Relaxed structures: In2GaAlSb4

In In2GaAlSb4, every Sb atom was replaced by N, P or As. Each began in the structure of In2GaAlSb4, and the atoms and the lattice relaxed within its symmetry.

In2GaAlN4 (Fmm2), relaxed in PBE (VASP):
{"group": "Fmm2", "cell": {"a": 6.726, "b": 13.521, "c": 9.463}, "sites": [["Al", "8c", 0, 0.1153, 0.7444], ["Ga", "8d", 0.2483, 0, 0.4961], ["In", "8b", 0.25, 0.25, 0.4955], ["In", "8c", 0, 0.126, 0.2451], ["N", "4a", 0, 0, 0.3848], ["N", "4a", 0, 0, 0.8701], ["N", "8c", 0, 0.2324, 0.8544], ["N", "16e", 0.2283, 0.1159, 0.6226]]}

In2GaAlP4 (Fmm2), relaxed in PBE (VASP):
{"group": "Fmm2", "cell": {"a": 8.094, "b": 16.222, "c": 11.431}, "sites": [["Al", "8c", 0, 0.1171, 0.7449], ["Ga", "8d", 0.249, 0, 0.4958], ["In", "8b", 0.25, 0.25, 0.4946], ["In", "8c", 0, 0.1248, 0.2447], ["P", "4a", 0, 0, 0.3816], ["P", "4a", 0, 0, 0.875], ["P", "8c", 0, 0.2394, 0.8595], ["P", "16e", 0.2373, 0.1184, 0.6201]]}

In2GaAlAs4 (Fmm2), relaxed in PBE (VASP):
{"group": "Fmm2", "cell": {"a": 8.427, "b": 16.871, "c": 11.895}, "sites": [["Al", "8c", 0, 0.1173, 0.7449], ["As", "4a", 0, 0, 0.3809], ["As", "4a", 0, 0, 0.8748], ["As", "8c", 0, 0.2398, 0.8601], ["As", "16e", 0.2378, 0.1189, 0.6203], ["Ga", "8d", 0.2492, 0, 0.4957], ["In", "8b", 0.25, 0.25, 0.4943], ["In", "8c", 0, 0.1249, 0.2446]]}

In2GaAlAs4 (Fmm2), held on the lattice of In2GaAlSb4, relaxed in PBE (VASP):
{"group": "Fmm2", "cell": {"a": 9.103, "b": 18.199, "c": 12.826}, "sites": [["Al", "8c", 0, 0.1182, 0.7446], ["As", "4a", 0, 0, 0.3803], ["As", "4a", 0, 0, 0.8713], ["As", "8c", 0, 0.2406, 0.8607], ["As", "16e", 0.2377, 0.1197, 0.6211], ["Ga", "8d", 0.2447, 0, 0.4981], ["In", "8b", 0.25, 0.25, 0.4921], ["In", "8c", 0, 0.1247, 0.2446]]}
